Relaxed structures: GaAl2P2Sb

Films of GaAl2P2Sb with (100) faces were cut to different thicknesses. Each has the bulk's composition, and bare surfaces. Indices refer to the conventional cell of the ordered crystal (I-4m2). The in-plane lattice was held at the bulk's, and all atoms relaxed.

GaAl2P2Sb (I-4m2), relaxed in r2SCAN+SOC:
{"group": "I-4m2", "cell": {"a": 4.026, "c": 17.149}, "sites": [["Al", "4e", 0, 0, 0.3462], ["Ga", "2a", 0, 0, 0], ["P", "4f", 0, 0.5, 0.0772], ["Sb", "2d", 0, 0.5, 0.75]]}

The (100) surface of GaAl2P2Sb (I-4m2), 4.0 Å film, relaxed in r2SCAN:
12
Lattice="4.0259 0 0 0 17.1497 0 0 0 15.0078" pbc="T T F"
Sb 0 13.315 4.77
Al 2.013 14.178 6.159
Al 0 11.241 6.347
P 0 6.984 7.031
Ga 2.013 8.162 7.225
P 2.013 10.432 7.191
P 0 1.857 7.817
Ga 0 16.737 7.783
P 2.013 15.558 7.977
Al 2.013 2.667 8.661
Al 0 5.603 8.849
Sb 2.013 4.74 10.238

The (100) surface of GaAl2P2Sb (I-4m2), 4.0 Å film, relaxed in PBEsol:
12
Lattice="4.0157 0 0 0 17.1044 0 0 0 15.0078" pbc="T T F"
Sb 0 13.232 5.001
Al 2.008 14.103 6.398
Al 0 11.211 6.645
P 0 7.01 6.841
Ga 2.008 8.165 7.233
P 0 1.868 7.451
P 2.008 10.42 7.557
Ga 0 16.717 7.775
P 2.008 15.563 8.166
Al 2.008 2.659 8.363
Al 0 5.551 8.61
Sb 2.008 4.68 10.007

The (100) surface of GaAl2P2Sb (I-4m2), 4.0 Å film, relaxed in r2SCAN+SOC:
12
Lattice="4.0255 0 0 0 17.1485 0 0 0 15.0078" pbc="T T F"
Sb 0 13.317 4.77
Al 2.013 14.177 6.16
Al 0 11.241 6.343
P 0 6.982 7.028
Ga 2.013 8.161 7.221
P 2.013 10.429 7.185
P 0 1.855 7.823
Ga 0 16.735 7.787
P 2.013 15.556 7.98
Al 2.013 2.667 8.665
Al 0 5.603 8.848
Sb 2.013 4.742 10.238

The (100) surface of GaAl2P2Sb (I-4m2), 6.0 Å film, relaxed in r2SCAN:
18
Lattice="4.0259 0 0 0 17.1497 0 0 0 17.0156" pbc="T T F"
Sb 0 12.808 6.065
P 0 1.243 6.38
P 0 7.352 6.388
Al 2.013 2.362 6.85
Ga 2.013 8.466 6.948
Al 2.013 14.198 6.903
Ga 0 0.136 8.508
Sb 2.013 4.459 8.508
Al 0 6.285 8.508
P 2.013 10.234 8.508
Al 0 11.596 8.508
P 2.013 15.912 8.508
Ga 2.013 8.466 10.068
Al 2.013 14.198 10.113
Al 2.013 2.362 10.166
P 0 1.243 10.635
P 0 7.352 10.628
Sb 0 12.808 10.951

The (100) surface of GaAl2P2Sb (I-4m2), 6.0 Å film, relaxed in PBEsol:
18
Lattice="4.0157 0 0 0 17.1044 0 0 0 17.0156" pbc="T T F"
Sb 0 12.758 6.058
P 0 1.227 6.372
P 0 7.328 6.371
Al 2.008 2.352 6.881
Al 2.008 14.14 6.933
Ga 2.008 8.441 6.963
Ga 0 0.153 8.508
Sb 2.008 4.472 8.508
Al 0 6.298 8.508
P 2.008 10.22 8.508
Al 0 11.591 8.508
P 2.008 15.886 8.508
Al 2.008 2.352 10.134
Ga 2.008 8.441 10.053
Al 2.008 14.14 10.082
P 0 1.227 10.644
P 0 7.328 10.644
Sb 0 12.758 10.957

The (100) surface of GaAl2P2Sb (I-4m2), 6.0 Å film, relaxed in r2SCAN+SOC:
18
Lattice="4.0255 0 0 0 17.1485 0 0 0 17.0156" pbc="T T F"
Sb 0 12.808 6.065
P 0 1.244 6.38
P 0 7.352 6.388
Al 2.013 2.362 6.85
Ga 2.013 8.466 6.948
Al 2.013 14.196 6.904
Ga 0 0.136 8.508
Sb 2.013 4.459 8.508
Al 0 6.285 8.508
P 2.013 10.233 8.508
Al 0 11.595 8.508
P 2.013 15.911 8.508
Ga 2.013 8.466 10.068
Al 2.013 14.196 10.111
Al 2.013 2.362 10.165
P 0 1.244 10.635
P 0 7.352 10.628
Sb 0 12.808 10.95

The (100) surface of GaAl2P2Sb (I-4m2), 8.0 Å film, relaxed in r2SCAN:
24
Lattice="4.0259 0 0 0 17.1497 0 0 0 19.0235" pbc="T T F"
Sb 0 12.896 6.177
P 0 7.452 6.271
P 0 1.068 6.412
Al 2.013 2.212 6.828
Ga 2.013 8.479 6.973
Al 2.013 14.165 7.189
Al 0 6.071 8.181
Sb 2.013 4.389 8.28
Al 0 11.491 8.456
Ga 0 0.06 8.552
P 2.013 10.159 8.59
P 2.013 15.881 8.773
P 0 7.306 10.25
P 0 1.584 10.433
Ga 2.013 8.635 10.471
Al 2.013 2.916 10.568
Sb 0 12.964 10.743
Al 2.013 14.646 10.842
Al 0 5.59 11.835
Ga 0 17.054 12.051
Al 0 10.786 12.196
P 2.013 9.643 12.612
Sb 2.013 4.321 12.847
P 2.013 16.027 12.753

The (100) surface of GaAl2P2Sb (I-4m2), 8.0 Å film, relaxed in PBEsol:
24
Lattice="4.0157 0 0 0 17.1044 0 0 0 19.0235" pbc="T T F"
Sb 0 12.85 6.168
P 0 7.432 6.256
P 0 1.061 6.403
Al 2.008 2.204 6.87
Ga 2.008 8.449 6.993
Al 2.008 14.089 7.241
Al 0 6.076 8.184
Sb 2.008 4.393 8.307
Al 0 11.466 8.448
Ga 0 0.067 8.546
P 2.008 10.135 8.604
P 2.008 15.852 8.777
P 0 7.3 10.246
P 0 1.583 10.42
Ga 2.008 8.619 10.477
Al 2.008 2.914 10.575
Sb 0 12.945 10.717
Al 2.008 14.628 10.84
Al 0 5.536 11.782
Ga 0 17.002 12.03
Al 0 10.757 12.153
P 2.008 9.613 12.621
P 2.008 15.984 12.767
Sb 2.008 4.298 12.856

The (100) surface of GaAl2P2Sb (I-4m2), 8.0 Å film, relaxed in r2SCAN+SOC:
24
Lattice="4.0255 0 0 0 17.1485 0 0 0 19.0235" pbc="T T F"
Sb 0 12.896 6.177
P 0 7.451 6.271
P 0 1.068 6.412
Al 2.013 2.212 6.827
Ga 2.013 8.48 6.971
Al 2.013 14.163 7.189
Al 0 6.071 8.182
Sb 2.013 4.388 8.28
Al 0 11.49 8.455
Ga 0 0.06 8.553
P 2.013 10.158 8.589
P 2.013 15.879 8.773
P 0 7.305 10.25
P 0 1.583 10.434
Ga 2.013 8.634 10.471
Al 2.013 2.916 10.568
Sb 0 12.963 10.743
Al 2.013 14.645 10.842
Al 0 5.589 11.835
Ga 0 17.054 12.052
Al 0 10.786 12.197
P 2.013 9.642 12.611
Sb 2.013 4.322 12.847
P 2.013 16.026 12.752

The (100) surface of GaAl2P2Sb (I-4m2), 10.0 Å film, relaxed in r2SCAN:
30
Lattice="4.0259 0 0 0 17.1497 0 0 0 21.0313" pbc="T T F"
Sb 0 12.827 6.032
P 0 1.199 6.415
P 0 7.263 6.444
Al 2.013 2.32 6.848
Ga 2.013 8.333 7.042
Al 2.013 14.115 7.024
Al 0 11.426 8.321
Sb 2.013 4.397 8.425
Ga 0 0.07 8.499
Al 0 6.07 8.488
P 2.013 10.116 8.538
P 2.013 15.894 8.551
P 0 1.393 10.516
Al 2.013 2.732 10.516
P 0 7.372 10.516
Ga 2.013 8.749 10.516
Sb 0 12.919 10.516
Al 2.013 14.581 10.516
Ga 0 0.07 12.532
Al 0 6.07 12.544
P 2.013 10.116 12.493
P 2.013 15.894 12.48
Sb 2.013 4.397 12.606
Al 0 11.426 12.711
Ga 2.013 8.333 13.989
Al 2.013 14.115 14.007
Al 2.013 2.32 14.183
P 0 1.199 14.616
P 0 7.263 14.587
Sb 0 12.827 14.999

The (100) surface of GaAl2P2Sb (I-4m2), 10.0 Å film, relaxed in PBEsol:
30
Lattice="4.0157 0 0 0 17.1044 0 0 0 21.0313" pbc="T T F"
Sb 0 12.783 6.032
P 0 1.184 6.415
P 0 7.233 6.438
Al 2.008 2.307 6.888
Ga 2.008 8.3 7.066
Al 2.008 14.038 7.085
Al 0 11.403 8.318
Sb 2.008 4.4 8.436
Ga 0 0.077 8.505
Al 0 6.073 8.499
P 2.008 10.096 8.545
P 2.008 15.864 8.555
P 0 1.389 10.516
Al 2.008 2.727 10.516
P 0 7.372 10.516
Ga 2.008 8.737 10.516
Sb 0 12.887 10.516
Al 2.008 14.555 10.516
Ga 0 0.077 12.527
Al 0 6.073 12.532
P 2.008 10.096 12.486
P 2.008 15.864 12.477
Sb 2.008 4.4 12.595
Al 0 11.403 12.713
Al 2.008 14.038 13.947
Ga 2.008 8.3 13.965
Al 2.008 2.307 14.144
P 0 1.184 14.617
P 0 7.233 14.593
Sb 0 12.783 14.999

The (100) surface of GaAl2P2Sb (I-4m2), 10.0 Å film, relaxed in r2SCAN+SOC:
30
Lattice="4.0255 0 0 0 17.1485 0 0 0 21.0313" pbc="T T F"
Sb 0 12.826 6.033
P 0 1.199 6.415
P 0 7.263 6.444
Al 2.013 2.32 6.847
Ga 2.013 8.333 7.042
Al 2.013 14.113 7.025
Al 0 11.425 8.321
Sb 2.013 4.397 8.425
Ga 0 0.07 8.499
Al 0 6.07 8.487
P 2.013 10.115 8.538
P 2.013 15.893 8.551
P 0 1.393 10.516
Al 2.013 2.732 10.516
P 0 7.371 10.516
Ga 2.013 8.747 10.516
Sb 0 12.919 10.516
Al 2.013 14.58 10.516
Ga 0 0.07 12.532
Al 0 6.07 12.544
P 2.013 10.115 12.493
P 2.013 15.893 12.48
Sb 2.013 4.397 12.607
Al 0 11.425 12.71
Ga 2.013 8.333 13.99
Al 2.013 14.113 14.007
Al 2.013 2.32 14.184
P 0 1.199 14.617
P 0 7.263 14.587
Sb 0 12.826 14.998
